Triclinic Sr5NiV4O14 from first principles

The starting structure is that of Ba5V5O14 (P-3m1), with the V on one of its sites replaced by Ni, and Ba replaced by Sr.

VASP relaxed the atoms and the lattice in PBE+U, with PBE PAW potentials (O, V_pv, Ni_pv, Sr_sv), a 520 eV cutoff, Gaussian smearing of 0.05 eV, U = 3.25 eV on V d, U = 6.2 eV on Ni d and 5×5×2 k-points along the computed cell's own vectors. r2SCAN was run once at that geometry, with no U, from the same starting spins. The spins are collinear and spin–orbit coupling is left out, so no moment has an orbital part. An atom's moment is the part within a sphere round it, so the atoms' moments needn't add up to the cell's. In a test, such moments on V to Ni lay typically 0.2 to 0.4 μB from measured ordered moments. In a test, a search of spin orders like the one below ended with antiparallel spins for three in four known antiferromagnets, and with parallel ones for seven in eight ferromagnets.

Computing times, on virtual CPUs of a shared Intel Xeon server
Method | k-points | Work | Runs | Total CPU time
PBE+U (VASP) | 5×5×2 | 1 cell of 24 atoms, relaxed | 74 | 120 h
r2SCAN (VASP) | 5×5×2 | 1 cell of 24 atoms, fixed geometry | 1 | 3.7 h
A total includes any relaxation, mostly from another method's geometry, and further runs for band edges, spin states, other properties or references, whose cells and meshes can differ.

The PBE+U formation energy is against the pure elements, each relaxed by the same method but with no U on V or Ni. It includes the fitted corrections of Wang et al. (2021) that the Materials Project uses: −0.687 eV for each O, −1.700 eV for each V and −2.541 eV for each Ni. In a test on known compounds, such values lay typically 0.05 eV per atom from measured enthalpies, and over 0.18 in one case of ten. It doesn't show whether the crystal is stable against other compounds.

The crystal is triclinic, P1 (No. 1), with a = 5.713 Å, b = 5.713 Å, c = 11.854 Å, α = 89.9°, β = 89.7°, γ = 60.2°. These and the sites are of the conventional cell, and the computed one has 24 atoms.

Element | Site | Position | Spin moment in PBE+U (μB) | Spin moment in r2SCAN (μB)
O | 1a | 0.6753, 0.2333, 0.1140 | 0.05 | 0.09
O | 1a | 0.2152, 0.0962, 0.1153 | 0.02 | 0.04
O | 1a | 0.0715, 0.6943, 0.1143 | 0.02 | 0.04
O | 1a | 0.9037, 0.3240, 0.8884 | 0.05 | 0.09
O | 1a | 0.7606, 0.9277, 0.8825 | 0.03 | 0.05
O | 1a | 0.3052, 0.7818, 0.8871 | 0.02 | 0.04
O | 1a | 0.6850, 0.1956, 0.6620 | −0.02 | −0.02
O | 1a | 0.2173, 0.1274, 0.6803 | −0.01 | −0.01
O | 1a | 0.1443, 0.6578, 0.6742 | −0.02 | −0.02
O | 1a | 0.8800, 0.3259, 0.3309 | −0.01 | −0.01
O | 1a | 0.6245, 0.6772, 0.5209 | 0.00 | −0.01
O | 1a | 0.3037, 0.3306, 0.4796 | 0.00 | 0.00
O | 1a | 0.8153, 0.8641, 0.3367 | −0.02 | −0.02
O | 1a | 0.3551, 0.7876, 0.3177 | −0.02 | −0.02
V | 1a | 0.3443, 0.3272, 0.6223 | 0.11 | 0.23
V | 1a | 0.6756, 0.6622, 0.3783 | 0.12 | 0.23
V | 1a | 0.0010, 0.9979, 0.2111 | 1.80 | 1.66
V | 1a | 0.9987, 0.9995, 0.7894 | 1.81 | 1.66
Ni | 1a | 0.9846, 0.0139, 0.0003 | 1.75 | 1.59
Sr | 1a | 0.3251, 0.3369, 0.9493 | 0.00 | 0.00
Sr | 1a | 0.6567, 0.6700, 0.0517 | 0.00 | 0.00
Sr | 1a | 0.3340, 0.3377, 0.2571 | 0.01 | 0.01
Sr | 1a | 0.6705, 0.6632, 0.7436 | 0.01 | 0.01
Sr | 1a | 0.0562, 0.9847, 0.5004 | 0.00 | 0.00

Net spin moment of the 24-atom cell: PBE+U gives 6.00 μB, r2SCAN gives 6.00 μB
Formation energy: PBE+U gives −2.754 eV/atom
Volume: PBE+U gives 13.99 Å³ per atom

In PBE+U the state given has parallel spins, and a gap at the computed k-points. Its spins started with sizes of 3 μB on V and 3 μB on Ni. The crystal was first relaxed from a start with parallel spins, and two other patterns of signs were then tried at that geometry. The first state was taken further. The nearest other had antiparallel spins that don't cancel, with a net moment of 1.24 μB for this cell, and lay 150 meV per atom of Ni or V above it. An order that wasn't tried may lie lower. While the symmetry was kept, the lowest of these states had partly filled d levels and no gap. So it was relaxed again with no symmetry, which lets the d orbitals fill otherwise. That lowered it by 36 meV per atom, and gave the structure and values here. The orders weren't compared again. Any distortions of under 0.02 Å were then averaged out. The crystal started in the space group P-3m1 and ended in P1. That change may belong to this one state at 0 K, and need not be seen in a sample.